Zr4Mo7Ge6 (Im-3m)

Zr4Mo7Ge6 was built from Zr4Co7Ge6 (Im-3m) by replacing Co by Mo.

The geometry is from PBEsol (Quantum ESPRESSO, 50 Ry cutoff) under symmetry constraints. Values from the machine-learned potential MACE-MPA-0 follow a separate relaxation.

Computing times, on virtual CPUs of a shared Intel Xeon server
Method | k-points | One run
PBEsol (Quantum ESPRESSO) | 6×6×6 | 3.4 min on 8 CPUs
MACE-MPA-0 | n/a | under 1 s on 1 CPU
One run is the wall time to compute the 17-atom cell from scratch, at fixed geometry with those k-points, plus any analysis of its bands, orbitals and charges, which differs between methods.

The density of states is a broadened average over interpolated bands, and can be 20% or more from the value at the Fermi level itself.

Cubic, Im-3m (No. 229), with a = 8.303 Å
Mo 2a (0, 0, 0), 12d (0, 1/4, 1/2)
Ge 12e (0, 0, 0.306)
Zr 8c (1/4, 1/4, 1/4)

Property | Method and value
Formation energy (eV/atom) | PBEsol gives −0.275, MACE-MPA-0 gives −0.310
Volume per atom (Å³) | PBEsol gives 16.83, MACE-MPA-0 gives 17.31
Density of states within 0.4 eV of E_F (states/eV per atom) | PBEsol gives 0.86

It has no band gap in PBEsol, and the states at the Fermi level are mainly Mo d.

At 0 K, MACE-MPA-0 finds it unstable against strain.